Relaxed structures: SrLa2Ag

In SrLa2Ag, one Sr atom in 8 was replaced by Na, Y or Ba. All runs used one cell of 32 atoms, in which the atoms and the lattice relaxed.

SrLa2Ag (P4mm), relaxed in r2SCAN:
{"group": "P4mm", "cell": {"a": 3.837, "c": 9.566}, "sites": [["Ag", "1a", 0, 0, 0.7828], ["La", "1a", 0, 0, 0.3333], ["La", "1b", 0.5, 0.5, 0.5957], ["Sr", "1b", 0.5, 0.5, 0.9952]]}

SrLa2Ag (P4mm), relaxed in r2SCAN+SOC:
{"group": "P4mm", "cell": {"a": 3.837, "c": 9.568}, "sites": [["Ag", "1b", 0.5, 0.5, 0.7826], ["La", "1a", 0, 0, 0.596], ["La", "1b", 0.5, 0.5, 0.3332], ["Sr", "1a", 0, 0, 0.9952]]}

SrLa2Ag (P4mm), relaxed in HSE06:
{"group": "P4mm", "cell": {"a": 3.885, "c": 9.604}, "sites": [["Ag", "1a", 0, 0, 0.782], ["La", "1a", 0, 0, 0.332], ["La", "1b", 0.5, 0.5, 0.5954], ["Sr", "1b", 0.5, 0.5, 0.9976]]}

Na substituting for Sr in SrLa2Ag (P4mm), 1 in 8, relaxed in r2SCAN:
{"group": "I4mm", "cell": {"a": 10.816, "c": 19.098}, "sites": [["Ag", "8d", 0, 0.2542, 0.3937], ["Ag", "8d", 0, 0.2564, 0.8892], ["La", "2a", 0, 0, 0.3035], ["La", "2a", 0, 0, 0.8037], ["La", "4b", 0, 0.5, 0.2954], ["La", "8c", 0.2492, 0.2492, 0.2966], ["La", "8d", 0, 0.2449, 0.1665], ["La", "8d", 0, 0.2477, 0.6657], ["Na", "2a", 0, 0, 0.9965], ["Sr", "2a", 0, 0, 0.4988], ["Sr", "4b", 0, 0.5, 0.4993], ["Sr", "8c", 0.2419, 0.2419, 0.9973]]}

Na substituting for Sr in SrLa2Ag (P4mm), 1 in 8, relaxed in PBEsol:
{"group": "I4mm", "cell": {"a": 10.593, "c": 18.576}, "sites": [["Ag", "8d", 0, 0.2526, 0.3938], ["Ag", "8d", 0, 0.2531, 0.8894], ["La", "2a", 0, 0, 0.3007], ["La", "2a", 0, 0, 0.7984], ["La", "4b", 0, 0.5, 0.2957], ["La", "8c", 0.2493, 0.2493, 0.2958], ["La", "8d", 0, 0.2457, 0.1662], ["La", "8d", 0, 0.2492, 0.6651], ["Na", "2a", 0, 0, 0.9963], ["Sr", "2a", 0, 0, 0.5008], ["Sr", "4b", 0, 0.5, 0.001], ["Sr", "8c", 0.2427, 0.2427, 0.9994]]}

Na substituting for Sr in SrLa2Ag (P4mm), 1 in 8, relaxed in r2SCAN+SOC:
{"group": "I4mm", "cell": {"a": 10.814, "c": 19.104}, "sites": [["Ag", "8d", 0, 0.2542, 0.3935], ["Ag", "8d", 0, 0.2566, 0.8892], ["La", "2a", 0, 0, 0.3035], ["La", "2a", 0, 0, 0.8042], ["La", "4b", 0, 0.5, 0.2956], ["La", "8c", 0.2492, 0.2492, 0.2967], ["La", "8d", 0, 0.2452, 0.1665], ["La", "8d", 0, 0.2476, 0.6657], ["Na", "2a", 0, 0, 0.9968], ["Sr", "2a", 0, 0, 0.4987], ["Sr", "4b", 0, 0.5, 0.4992], ["Sr", "8c", 0.2419, 0.2419, 0.9972]]}

Na substituting for Sr in SrLa2Ag (P4mm), 1 in 8, relaxed in HSE06:
{"group": "I4mm", "cell": {"a": 10.938, "c": 19.235}, "sites": [["Ag", "8d", 0, 0.2556, 0.393], ["Ag", "8d", 0, 0.2587, 0.8888], ["La", "2a", 0, 0, 0.3046], ["La", "2a", 0, 0, 0.8066], ["La", "4b", 0, 0.5, 0.2934], ["La", "8c", 0.249, 0.249, 0.2967], ["La", "8d", 0, 0.2461, 0.1657], ["La", "8d", 0, 0.2472, 0.6649], ["Na", "2a", 0, 0, 0], ["Sr", "2a", 0, 0, 0.4994], ["Sr", "4b", 0, 0.5, 0.0005], ["Sr", "8c", 0.242, 0.242, 0.9982]]}

Y substituting for Sr in SrLa2Ag (P4mm), 1 in 8, relaxed in r2SCAN:
{"group": "I4mm", "cell": {"a": 10.781, "c": 19.038}, "sites": [["Ag", "8d", 0, 0.2349, 0.8963], ["Ag", "8d", 0, 0.2488, 0.3924], ["La", "2a", 0, 0, 0.2975], ["La", "2a", 0, 0, 0.7942], ["La", "4b", 0, 0.5, 0.298], ["La", "8c", 0.2492, 0.2492, 0.7978], ["La", "8d", 0, 0.2423, 0.1611], ["La", "8d", 0, 0.2539, 0.6667], ["Sr", "2a", 0, 0, 0.4996], ["Sr", "4b", 0, 0.5, 0.4959], ["Sr", "8c", 0.2475, 0.2475, 0.9991], ["Y", "2a", 0, 0, 0.9953]]}

Y substituting for Sr in SrLa2Ag (P4mm), 1 in 8, relaxed in PBEsol:
{"group": "I4mm", "cell": {"a": 10.57, "c": 18.472}, "sites": [["Ag", "8d", 0, 0.2321, 0.8968], ["Ag", "8d", 0, 0.2461, 0.392], ["La", "2a", 0, 0, 0.2936], ["La", "2a", 0, 0, 0.7911], ["La", "4b", 0, 0.5, 0.2982], ["La", "8c", 0.2492, 0.2492, 0.7965], ["La", "8d", 0, 0.2461, 0.1611], ["La", "8d", 0, 0.2539, 0.6652], ["Sr", "2a", 0, 0, 0.5015], ["Sr", "4b", 0, 0.5, 0.4969], ["Sr", "8c", 0.2481, 0.2481, 0.0011], ["Y", "2a", 0, 0, 0.0006]]}

Y substituting for Sr in SrLa2Ag (P4mm), 1 in 8, relaxed in r2SCAN+SOC:
{"group": "I4mm", "cell": {"a": 10.784, "c": 19.026}, "sites": [["Ag", "8d", 0, 0.2358, 0.8962], ["Ag", "8d", 0, 0.2495, 0.3923], ["La", "2a", 0, 0, 0.2985], ["La", "2a", 0, 0, 0.795], ["La", "4b", 0, 0.5, 0.2973], ["La", "8c", 0.2493, 0.2493, 0.798], ["La", "8d", 0, 0.2417, 0.1611], ["La", "8d", 0, 0.2533, 0.6668], ["Sr", "2a", 0, 0, 0.4995], ["Sr", "4b", 0, 0.5, 0.4959], ["Sr", "8c", 0.2475, 0.2475, 0.9991], ["Y", "2a", 0, 0, 0.995]]}

Y substituting for Sr in SrLa2Ag (P4mm), 1 in 8, relaxed in HSE06:
{"group": "I4mm", "cell": {"a": 10.9, "c": 19.132}, "sites": [["Ag", "8d", 0, 0.2346, 0.8961], ["Ag", "8d", 0, 0.2483, 0.392], ["La", "2a", 0, 0, 0.2964], ["La", "2a", 0, 0, 0.7944], ["La", "4b", 0, 0.5, 0.2994], ["La", "8c", 0.2491, 0.2491, 0.7971], ["La", "8d", 0, 0.2433, 0.161], ["La", "8d", 0, 0.2529, 0.6655], ["Sr", "2a", 0, 0, 0.5001], ["Sr", "4b", 0, 0.5, 0.4975], ["Sr", "8c", 0.2467, 0.2467, 0.9999], ["Y", "2a", 0, 0, 0.9966]]}

Ba substituting for Sr in SrLa2Ag (P4mm), 1 in 8, relaxed in r2SCAN:
{"group": "I4mm", "cell": {"a": 10.883, "c": 19.148}, "sites": [["Ag", "8d", 0, 0.2531, 0.3903], ["Ag", "8d", 0, 0.2569, 0.8904], ["Ba", "2a", 0, 0, 0.002], ["La", "2a", 0, 0, 0.2985], ["La", "2a", 0, 0, 0.8049], ["La", "4b", 0, 0.5, 0.2947], ["La", "8c", 0.2492, 0.2492, 0.2977], ["La", "8d", 0, 0.2466, 0.6673], ["La", "8d", 0, 0.2506, 0.1674], ["Sr", "2a", 0, 0, 0.496], ["Sr", "4b", 0, 0.5, 0.4986], ["Sr", "8c", 0.2481, 0.2481, 0.497]]}

Ba substituting for Sr in SrLa2Ag (P4mm), 1 in 8, relaxed in PBEsol:
{"group": "I4mm", "cell": {"a": 10.67, "c": 18.545}, "sites": [["Ag", "8d", 0, 0.2524, 0.3907], ["Ag", "8d", 0, 0.2555, 0.8901], ["Ba", "2a", 0, 0, 0.0032], ["La", "2a", 0, 0, 0.2972], ["La", "2a", 0, 0, 0.801], ["La", "4b", 0, 0.5, 0.2945], ["La", "8c", 0.2492, 0.2492, 0.296], ["La", "8d", 0, 0.2479, 0.6669], ["La", "8d", 0, 0.2496, 0.1664], ["Sr", "2a", 0, 0, 0.4987], ["Sr", "4b", 0, 0.5, 0.0007], ["Sr", "8c", 0.249, 0.249, 0.4993]]}

Ba substituting for Sr in SrLa2Ag (P4mm), 1 in 8, relaxed in r2SCAN+SOC:
{"group": "I4mm", "cell": {"a": 10.885, "c": 19.142}, "sites": [["Ag", "8d", 0, 0.2519, 0.3901], ["Ag", "8d", 0, 0.2555, 0.8904], ["Ba", "2a", 0, 0, 0.0024], ["La", "2a", 0, 0, 0.2976], ["La", "2a", 0, 0, 0.8039], ["La", "4b", 0, 0.5, 0.2961], ["La", "8c", 0.2492, 0.2492, 0.2977], ["La", "8d", 0, 0.2475, 0.6674], ["La", "8d", 0, 0.2517, 0.1673], ["Sr", "2a", 0, 0, 0.4961], ["Sr", "4b", 0, 0.5, 0.4982], ["Sr", "8c", 0.248, 0.248, 0.497]]}

Ba substituting for Sr in SrLa2Ag (P4mm), 1 in 8, relaxed in HSE06:
{"group": "I4mm", "cell": {"a": 10.992, "c": 19.325}, "sites": [["Ag", "8d", 0, 0.2537, 0.39], ["Ag", "8d", 0, 0.2579, 0.8904], ["Ba", "2a", 0, 0, 0.0013], ["La", "2a", 0, 0, 0.2996], ["La", "2a", 0, 0, 0.8066], ["La", "4b", 0, 0.5, 0.2929], ["La", "8c", 0.2493, 0.2493, 0.298], ["La", "8d", 0, 0.2471, 0.6669], ["La", "8d", 0, 0.2506, 0.1661], ["Sr", "2a", 0, 0, 0.4975], ["Sr", "4b", 0, 0.5, 0.4996], ["Sr", "8c", 0.2478, 0.2478, 0.4983]]}
